Crystal record: Sc3BiSe4Te2 (Cm)

Sc3BiSe4Te2 was modelled from Sb2Se2Te (R3m) by replacing 25% of the Sb by Bi in an ordered pattern, then replacing Sb by Sc.

How was it computed?
We optimised the atoms and lattice with plane-wave r2SCAN+rVV10 in our DFT code, keeping the symmetry. We then ran the hybrid HSE06 (our DFT code) on the result. For comparison we relaxed it with rVV10 (our DFT code).

Computing times, on virtual CPUs of a shared AMD EPYC server
Method | k-points | One run
r2SCAN+rVV10 (our DFT code) | 6×4×6 | 77 s on 2 CPUs
rVV10 (our DFT code) | 6×4×6 | 1.9 min on 1 CPU
r2SCAN (our DFT code) | 6×4×6 | 1.9 min on 1 CPU
r2SCAN0 (VASP) | 4×2×4 | not given
HSE06 (our DFT code) | 4×3×4 | 2.4 min on 2 CPUs
One run is the wall time to compute the 10-atom cell from scratch, at fixed geometry with those k-points, plus any analysis of its bands, orbitals and charges, which differs between methods. Semilocal runs correct the energies, forces and stresses of HSE06 (our DFT code) for a coarse k-mesh, and a single run's time leaves them out.

Spin-orbit coupling is left out of the properties listed below, though the crystal holds Bi and Te. The HSE06 k-mesh is coarse, which can put its gap about 0.1 eV off.

Where are the atoms?
The crystal is monoclinic (Cm). Its primitive cell in extended XYZ format, in Å:
10
Lattice="-3.9803 0 0 0 -6.995 0.0322 1.9902 1.1228 9.7883" pbc="T T T"
Se 0 -4.591 1.891
Se -1.99 -1.285 1.948
Se 0 0.002 4.862
Se -1.99 -3.56 4.895
Bi -1.99 -5.878 9.584
Sc -1.99 -3.453 0.273
Sc -1.99 -5.854 3.616
Sc 0 -2.345 3.621
Te -1.99 -1.402 8.181
Te 0 -4.483 7.997

What is known of its stability?
At 0 K, r2SCAN+rVV10 finds no imaginary vibration at the zone centre.

What does the calculation predict?
Property | r2SCAN+rVV10 | HSE06 | rVV10
Band gap (eV) | 1.12 | 1.59 | 0.84
Formation energy (eV/atom) | −1.423 | n/a | −1.199
Volume per atom (Å³) | 27.27 | n/a | 27.98
Bulk modulus (GPa) | n/a | n/a | 34

In r2SCAN+rVV10 the gap is nearly direct; the valence edge is mainly Te p; the conduction edge is mainly Sc d. r2SCAN0 typically makes a semiconductor's gap 0.7 eV too wide. The hybrid r2SCAN0 in the program VASP disagrees on the band gap, giving 2.40 eV. VdW-DF2 in the program VASP disagrees on the volume per atom, giving 30.45 Å³.